Relaxed structures: Ba2Au3Ge

The amount of Pd in Ba2Au3Ge was varied, by putting it in place of one Au atom (next to 3 Au) in cells of 48, 24 and 12 atoms. In each cell the atoms and the lattice relaxed.

Ba2Au3Ge (Pmm2), relaxed in WC (GPAW):
{"group": "Pmm2", "cell": {"a": 4.33, "b": 4.686, "c": 8.084}, "sites": [["Au", "1c", 0.5, 0, 0.3327], ["Au", "1c", 0.5, 0, 0.6835], ["Au", "1d", 0.5, 0.5, 0.1367], ["Ba", "1a", 0, 0, 0.0024], ["Ba", "1b", 0, 0.5, 0.4869], ["Ge", "1d", 0.5, 0.5, 0.8126]]}

Ba2Au3Ge (Pmm2), relaxed in TM (VASP):
{"group": "Pmm2", "cell": {"a": 4.291, "b": 4.691, "c": 8.085}, "sites": [["Au", "1c", 0.5, 0, 0.333], ["Au", "1c", 0.5, 0, 0.6835], ["Au", "1d", 0.5, 0.5, 0.1377], ["Ba", "1a", 0, 0, 0.0017], ["Ba", "1b", 0, 0.5, 0.4885], ["Ge", "1d", 0.5, 0.5, 0.8104]]}

Ba2Au3Ge (Pmm2), relaxed in HSE06 (our DFT code):
{"group": "Pmm2", "cell": {"a": 4.427, "b": 4.721, "c": 8.169}, "sites": [["Au", "1c", 0.5, 0, 0.3323], ["Au", "1c", 0.5, 0, 0.6865], ["Au", "1d", 0.5, 0.5, 0.1351], ["Ba", "1a", 0, 0, 0.0003], ["Ba", "1b", 0, 0.5, 0.4897], ["Ge", "1d", 0.5, 0.5, 0.8109]]}

Pd substituting for Au (next to 3 Au) in Ba2Au3Ge (Pmm2), 4.17% Pd, relaxed in r2SCAN (our DFT code):
{"group": "Fmm2", "cell": {"a": 17.67, "b": 18.802, "c": 16.206}, "sites": [["Au", "4a", 0, 0, 0.4627], ["Au", "4a", 0, 0, 0.7915], ["Au", "4a", 0, 0, 0.9686], ["Au", "8b", 0.25, 0.25, 0.2914], ["Au", "8b", 0.25, 0.25, 0.4675], ["Au", "8c", 0, 0.1225, 0.195], ["Au", "8c", 0, 0.1251, 0.6924], ["Au", "8c", 0, 0.249, 0.2913], ["Au", "8c", 0, 0.2498, 0.9679], ["Au", "8d", 0.2477, 0, 0.7913], ["Au", "8d", 0.249, 0, 0.968], ["Au", "16e", 0.249, 0.1251, 0.6928], ["Ba", "8d", 0.1246, 0, 0.6246], ["Ba", "8d", 0.125, 0, 0.1278], ["Ba", "16e", 0.1249, 0.1254, 0.8697], ["Ba", "16e", 0.1251, 0.1231, 0.3687], ["Ba", "16e", 0.1251, 0.2495, 0.1258], ["Ge", "8c", 0, 0.1248, 0.5296], ["Ge", "8c", 0, 0.1249, 0.0315], ["Ge", "16e", 0.2495, 0.1251, 0.0306], ["Pd", "4a", 0, 0, 0.2894]]}

Pd substituting for Au (next to 3 Au) in Ba2Au3Ge (Pmm2), 4.17% Pd, relaxed in PBEsol (our DFT code):
{"group": "Fmm2", "cell": {"a": 17.125, "b": 18.665, "c": 16.09}, "sites": [["Au", "4a", 0, 0, 0.462], ["Au", "4a", 0, 0, 0.7916], ["Au", "4a", 0, 0, 0.9671], ["Au", "8b", 0.25, 0.25, 0.2914], ["Au", "8b", 0.25, 0.25, 0.4662], ["Au", "8c", 0, 0.1231, 0.1955], ["Au", "8c", 0, 0.1252, 0.6934], ["Au", "8c", 0, 0.2492, 0.2913], ["Au", "8c", 0, 0.2497, 0.9664], ["Au", "8d", 0.2478, 0, 0.7913], ["Au", "8d", 0.2492, 0, 0.9668], ["Au", "16e", 0.2487, 0.1251, 0.6937], ["Ba", "8d", 0.1242, 0, 0.6255], ["Ba", "8d", 0.1249, 0, 0.1287], ["Ba", "16e", 0.1248, 0.1253, 0.8687], ["Ba", "16e", 0.1248, 0.123, 0.367], ["Ba", "16e", 0.125, 0.2493, 0.1265], ["Ge", "8c", 0, 0.1248, 0.0326], ["Ge", "8c", 0, 0.125, 0.5306], ["Ge", "16e", 0.2494, 0.1251, 0.5315], ["Pd", "4a", 0, 0, 0.2893]]}

Pd substituting for Au (next to 3 Au) in Ba2Au3Ge (Pmm2), 4.17% Pd, relaxed in HSE06 (our DFT code):
{"group": "Fmm2", "cell": {"a": 17.518, "b": 18.909, "c": 16.39}, "sites": [["Au", "4a", 0, 0, 0.4649], ["Au", "4a", 0, 0, 0.7915], ["Au", "4a", 0, 0, 0.9687], ["Au", "8b", 0.25, 0.25, 0.2915], ["Au", "8b", 0.25, 0.25, 0.4677], ["Au", "8c", 0, 0.1236, 0.1942], ["Au", "8c", 0, 0.1251, 0.6922], ["Au", "8c", 0, 0.2491, 0.2915], ["Au", "8c", 0, 0.2497, 0.9679], ["Au", "8d", 0.2477, 0, 0.7914], ["Au", "8d", 0.2485, 0, 0.9684], ["Au", "16e", 0.2492, 0.1251, 0.6925], ["Ba", "8d", 0.1243, 0, 0.1284], ["Ba", "8d", 0.1248, 0, 0.6245], ["Ba", "16e", 0.1249, 0.1227, 0.3686], ["Ba", "16e", 0.1249, 0.1254, 0.8693], ["Ba", "16e", 0.1251, 0.2496, 0.1256], ["Ge", "8c", 0, 0.1248, 0.0313], ["Ge", "8c", 0, 0.1252, 0.5297], ["Ge", "16e", 0.2486, 0.1251, 0.0308], ["Pd", "4a", 0, 0, 0.2894]]}

Pd substituting for Au (next to 3 Au) in Ba2Au3Ge (Pmm2), 8.33% Pd, relaxed in r2SCAN (our DFT code):
{"group": "Fmm2", "cell": {"a": 9.372, "b": 17.835, "c": 16.091}, "sites": [["Au", "4a", 0, 0, 0.0312], ["Au", "4a", 0, 0, 0.2086], ["Au", "4a", 0, 0, 0.5374], ["Au", "8b", 0.25, 0.25, 0.3074], ["Au", "8c", 0, 0.2481, 0.2087], ["Au", "8c", 0, 0.2492, 0.032], ["Au", "8d", 0.2463, 0, 0.8055], ["Ba", "8c", 0, 0.1245, 0.3751], ["Ba", "8c", 0, 0.1247, 0.8726], ["Ba", "16e", 0.2468, 0.1247, 0.6305], ["Ge", "8b", 0.25, 0.25, 0.4696], ["Ge", "8d", 0.2483, 0, 0.4693], ["Pd", "4a", 0, 0, 0.711]]}

Pd substituting for Au (next to 3 Au) in Ba2Au3Ge (Pmm2), 8.33% Pd, relaxed in PBEsol (our DFT code):
{"group": "Fmm2", "cell": {"a": 9.321, "b": 17.157, "c": 16.029}, "sites": [["Au", "4a", 0, 0, 0.033], ["Au", "4a", 0, 0, 0.2084], ["Au", "4a", 0, 0, 0.538], ["Au", "8b", 0.25, 0.25, 0.3064], ["Au", "8c", 0, 0.2478, 0.2086], ["Au", "8c", 0, 0.2487, 0.0332], ["Au", "8d", 0.2475, 0, 0.8051], ["Ba", "8c", 0, 0.1244, 0.3741], ["Ba", "8c", 0, 0.1246, 0.8712], ["Ba", "16e", 0.2461, 0.1244, 0.6323], ["Ge", "8b", 0.25, 0.25, 0.4686], ["Ge", "8d", 0.2489, 0, 0.4682], ["Pd", "4a", 0, 0, 0.711]]}

Pd substituting for Au (next to 3 Au) in Ba2Au3Ge (Pmm2), 8.33% Pd, relaxed in HSE06 (our DFT code):
{"group": "Fmm2", "cell": {"a": 9.441, "b": 17.571, "c": 16.313}, "sites": [["Au", "4a", 0, 0, 0.0312], ["Au", "4a", 0, 0, 0.2082], ["Au", "4a", 0, 0, 0.5351], ["Au", "8b", 0.25, 0.25, 0.3077], ["Au", "8c", 0, 0.2477, 0.2086], ["Au", "8c", 0, 0.2488, 0.0316], ["Au", "8d", 0.248, 0, 0.8063], ["Ba", "8c", 0, 0.1242, 0.872], ["Ba", "8c", 0, 0.1245, 0.3751], ["Ba", "16e", 0.2461, 0.1244, 0.6311], ["Ge", "8b", 0.25, 0.25, 0.4694], ["Ge", "8d", 0.2492, 0, 0.4695], ["Pd", "4a", 0, 0, 0.7112]]}

Pd substituting for Au (next to 3 Au) in Ba2Au3Ge (Pmm2), 16.7% Pd, relaxed in r2SCAN (our DFT code):
12
Lattice="-4.4686 4.6663 0 -4.4686 -4.6663 0 4.4686 0 8.0143" pbc="T T T"
Ba -4.463 0 0.033
Ba -0.006 0 0.033
Au -2.234 -2.382 1.11
Au -2.234 2.382 1.11
Pd -6.703 0 2.641
Au -2.234 0 2.671
Ba -4.469 -2.333 3.904
Ba -4.469 2.333 3.904
Au 2.234 0 5.423
Au -2.234 0 5.516
Ge -2.234 -2.351 6.502
Ge -2.234 2.351 6.502

Pd substituting for Au (next to 3 Au) in Ba2Au3Ge (Pmm2), 16.7% Pd, relaxed in PBEsol (our DFT code):
12
Lattice="-4.3369 4.6232 0 -4.3369 -4.6232 0 4.3369 0 7.9661" pbc="T T T"
Ba -4.336 0 0.051
Ba -0.001 0 0.051
Au -2.168 -2.347 1.111
Au -2.168 2.347 1.111
Pd -6.505 0 2.625
Au -2.168 0 2.658
Ba -4.337 -2.312 3.859
Ba -4.337 2.312 3.859
Au 2.168 0 5.377
Au -2.168 0 5.455
Ge -2.168 -2.327 6.477
Ge -2.168 2.327 6.477

Pd substituting for Au (next to 3 Au) in Ba2Au3Ge (Pmm2), 16.7% Pd, relaxed in WC (GPAW):
12
Lattice="-4.3639 4.6444 0 -4.3639 -4.6444 0 4.3639 0 8.0044" pbc="T T T"
Ba -4.358 0 0.047
Ba -0.006 0 0.047
Au -2.182 -2.365 1.116
Au -2.182 2.365 1.116
Pd -6.546 0 2.64
Au -2.182 0 2.67
Ba -4.364 -2.322 3.879
Ba -4.364 2.322 3.879
Au 2.182 0 5.399
Au -2.182 0 5.485
Ge -2.182 -2.338 6.51
Ge -2.182 2.338 6.51

Pd substituting for Au (next to 3 Au) in Ba2Au3Ge (Pmm2), 16.7% Pd, relaxed in HSE06 (our DFT code):
12
Lattice="-4.4396 4.6981 0 -4.4396 -4.6981 0 4.4396 0 8.08" pbc="T T T"
Ba -4.444 0 0.038
Ba 0.004 0 0.038
Au -2.22 -2.382 1.104
Au -2.22 2.382 1.104
Pd -6.659 0 2.656
Au -2.22 0 2.696
Ba -4.44 -2.349 3.935
Ba -4.44 2.349 3.935
Au 2.22 0 5.506
Au -2.22 0 5.57
Ge -2.22 -2.362 6.544
Ge -2.22 2.362 6.544
